Relaxed structures: SnGeO4

Films of SnGeO4 with (100) faces were cut to different thicknesses. Each has the bulk's composition, and bare surfaces. The in-plane lattice was held at the bulk's, and all atoms relaxed.

The (100) surface of SnGeO4 (P-421m), 4.7 Å film, relaxed in PBE (VASP):
12
Lattice="4.6597 0 0 0 6.1632 0 0 0 17.1882" pbc="T T F"
O 3.793 0.061 6.472
O 3.8 3.006 6.465
Ge 4.224 1.534 7.346
Sn 4.097 4.613 7.569
O 1.318 1.524 7.682
O 1.407 4.604 8.1
O 3.737 1.559 9.089
O 3.648 4.639 9.506
Sn 1.767 1.55 9.619
Ge 1.894 4.629 9.842
O 1.47 3.157 10.723
O 1.463 6.102 10.716

The (100) surface of SnGeO4 (P-421m), 7.0 Å film, relaxed in PBE (VASP):
18
Lattice="4.6597 0 0 0 6.1632 0 0 0 19.5181" pbc="T T F"
O 4.115 3.684 6.37
O 3.911 0.885 6.478
Sn 4.623 5.365 7.381
Ge 4.544 2.306 7.482
O 1.015 0.878 8.194
O 1.097 3.792 8.282
O 3.334 2.417 8.897
O 3.267 5.312 8.919
Sn 2.33 0.806 9.759
Ge 2.33 3.861 9.759
O 1.326 2.417 10.621
O 1.393 5.312 10.599
O 3.563 3.792 11.236
O 3.645 0.878 11.324
Ge 0.115 2.306 12.036
Sn 0.037 5.365 12.137
O 0.748 0.885 13.04
O 0.545 3.684 13.148

The (100) surface of SnGeO4 (P-421m), 9.3 Å film, relaxed in PBE (VASP):
24
Lattice="4.6597 0 0 0 6.1632 0 0 0 21.8479" pbc="T T F"
O 4.057 3.667 6.357
O 3.846 0.866 6.471
Sn 4.552 5.347 7.378
Ge 4.481 2.288 7.471
O 0.946 0.857 8.195
O 1.022 3.778 8.282
O 3.261 2.403 8.873
O 3.205 5.285 8.927
Ge 2.253 3.825 9.748
Sn 2.267 0.8 9.76
O 1.404 5.295 10.63
O 1.325 2.41 10.657
O 3.734 0.868 11.218
O 3.655 3.753 11.191
Ge 4.583 2.338 12.1
Sn 4.597 5.363 12.088
O 0.875 0.878 12.921
O 0.931 3.76 12.975
O 3.352 2.385 13.566
O 3.276 5.306 13.653
Ge 2.151 3.875 14.377
Sn 2.222 0.816 14.47
O 1.516 5.297 15.377
O 1.727 2.497 15.491
